Tetragonal LaZr5Al4 from first principles

LaZr5Al4 was built from LaSc5Al4 (P4/mmm) by replacing Sc by Zr.

How was it computed?
Structure relaxed by PBEsol in our DFT code. Also run on that structure: the hybrid HSE06 (our DFT code). Relaxed separately: the machine-learned potential PET-OMat-S.

Computing times, on virtual CPUs of a shared AMD EPYC server
Method | k-points | One run
PBEsol (our DFT code) | 9×9×2 | 24 s on 1 CPU
mBEEF (VASP) | 9×9×2 | not given
r2SCAN (VASP) | 9×9×2 | not given
HSE06 (our DFT code) | 9×9×2 | 46 s on 4 CPUs
HISS (our DFT code) | 9×9×2 | 49 s on 4 CPUs
PET-OMat-S | n/a | under 1 s on 1 CPU
One run is the wall time to compute the 10-atom cell from scratch, at fixed geometry with those k-points, plus any analysis of its bands, orbitals and charges, which differs between methods.

The cell's proportions changed by 28% as it relaxed. HSE06 tends to make a metal's bands too wide and its moments too large, so a GGA is often nearer to measurement. The density of states is a broadened average over interpolated bands, and can be 20% or more from the value at the Fermi level itself.

Where are the atoms?
data_LaZr5Al4
_symmetry_space_group_name_H-M 'P4/mmm'
_symmetry_Int_Tables_number 123
_cell_length_a 3.052
_cell_length_b 3.052
_cell_length_c 21.694
_cell_angle_alpha 90
_cell_angle_beta 90
_cell_angle_gamma 90
loop_
_atom_site_label
_atom_site_fract_x
_atom_site_fract_y
_atom_site_fract_z
Al1 0 0 0.2193
Al2 0 0 0.4064
Zr1 0.5 0.5 0.5
Zr2 0.5 0.5 0.1276
Zr3 0.5 0.5 0.3127
La1 0 0 0

What does the calculation predict?
Property | PBEsol | HSE06 | PET-OMat-S
Formation energy (eV/atom) | −0.320 | n/a | −0.298
Volume per atom (Å³) | 20.20 | n/a | 21.11
Bulk modulus (GPa) | 93 | n/a | 81
Density of states at E_F (states/eV per atom) | 0.80 | 0.62 | n/a
Shear modulus (GPa) | 44 | n/a | 38
Debye temperature from elasticity (K) | 337 | n/a | 315

It has no band gap in PBEsol, and the states at the Fermi level are mainly Zr d. It has none in HSE06 or HISS either.

What is known of its stability?
At 0 K, PBEsol finds an imaginary vibration in a supercell of 320 atoms, which may only come from too few k-points.